Relaxed structures: LaTi2Ir2

One point defect at a time was put into LaTi2Ir2: Ir-on-Ti antisite; La vacancy; Ti interstitial. The perfect cell has 25 atoms. Its lattice was held, and the atoms relaxed.

A neutral Ir-on-Ti antisite in LaTi2Ir2 (I4/mmm), 25-atom cell, relaxed in r2SCAN:
{"group": "I-4", "cell": {"a": 9.616, "c": 10.835}, "sites": [["Ir", "2d", 0, 0.5, 0.75], ["Ir", "4e", 0, 0, 0.1242], ["Ir", "8g", 0.1046, 0.7097, 0.6152], ["Ir", "8g", 0.1095, 0.7036, 0.3724], ["La", "2b", 0, 0, 0.5], ["La", "8g", 0.0985, 0.6968, 0.9992], ["Ti", "2c", 0, 0.5, 0.25], ["Ti", "8g", 0.0962, 0.1968, 0.2568], ["Ti", "8g", 0.0974, 0.2115, 0.7533]]}

A neutral Ir-on-Ti antisite in LaTi2Ir2 (I4/mmm), 25-atom cell, relaxed in PBEsol:
{"group": "I-4", "cell": {"a": 9.543, "c": 10.717}, "sites": [["Ir", "2d", 0, 0.5, 0.75], ["Ir", "4e", 0, 0, 0.1236], ["Ir", "8g", 0.1044, 0.7094, 0.6139], ["Ir", "8g", 0.1097, 0.7038, 0.3721], ["La", "2b", 0, 0, 0.5], ["La", "8g", 0.0981, 0.6964, 0.9993], ["Ti", "2c", 0, 0.5, 0.25], ["Ti", "8g", 0.0965, 0.1965, 0.257], ["Ti", "8g", 0.0968, 0.212, 0.7537]]}

A neutral La vacancy in LaTi2Ir2 (I4/mmm), 25-atom cell, relaxed in r2SCAN:
{"group": "I4/m", "cell": {"a": 9.616, "c": 10.835}, "sites": [["Ir", "4e", 0, 0, 0.3712], ["Ir", "16i", 0.1049, 0.6934, 0.1214], ["La", "8h", 0.0956, 0.7056, 0.5], ["Ti", "4d", 0, 0.5, 0.25], ["Ti", "16i", 0.0996, 0.2002, 0.2425]]}

A neutral La vacancy in LaTi2Ir2 (I4/mmm), 25-atom cell, relaxed in PBEsol:
{"group": "I4/m", "cell": {"a": 9.543, "c": 10.717}, "sites": [["Ir", "4e", 0, 0, 0.3728], ["Ir", "16i", 0.1047, 0.6937, 0.1214], ["La", "8h", 0.0966, 0.7049, 0.5], ["Ti", "4d", 0, 0.5, 0.25], ["Ti", "16i", 0.0993, 0.2, 0.2429]]}

A neutral Ti interstitial in LaTi2Ir2 (I4/mmm), 25-atom cell, relaxed in r2SCAN:
{"group": "C2/m", "cell": {"a": 13.599, "b": 10.835, "c": 9.616, "beta": 135.0}, "sites": [["Ir", "4g", 0, 0.1279, 0], ["Ir", "8j", 0.1006, 0.3714, 0.8002], ["Ir", "8j", 0.1992, 0.123, 0.5996], ["La", "2b", 0, 0.5, 0], ["La", "4i", 0.1129, 0, 0.8165], ["La", "4i", 0.244, 0.5, 0.624], ["Ti", "2d", 0, 0.5, 0.5], ["Ti", "4h", 0, 0.2422, 0.5], ["Ti", "8j", 0.0973, 0.2541, 0.2987], ["Ti", "8j", 0.1994, 0.251, 0.1007]]}

A neutral Ti interstitial in LaTi2Ir2 (I4/mmm), 25-atom cell, relaxed in PBEsol:
{"group": "C2/m", "cell": {"a": 13.495, "b": 10.717, "c": 9.543, "beta": 135.0}, "sites": [["Ir", "4g", 0, 0.1268, 0], ["Ir", "8j", 0.1011, 0.3723, 0.8022], ["Ir", "8j", 0.1992, 0.1231, 0.5998], ["La", "2b", 0, 0.5, 0], ["La", "4i", 0.1111, 0, 0.8141], ["La", "4i", 0.2422, 0.5, 0.6225], ["Ti", "2d", 0, 0.5, 0.5], ["Ti", "4h", 0, 0.2423, 0.5], ["Ti", "8j", 0.0977, 0.2538, 0.2987], ["Ti", "8j", 0.1996, 0.2506, 0.1009]]}
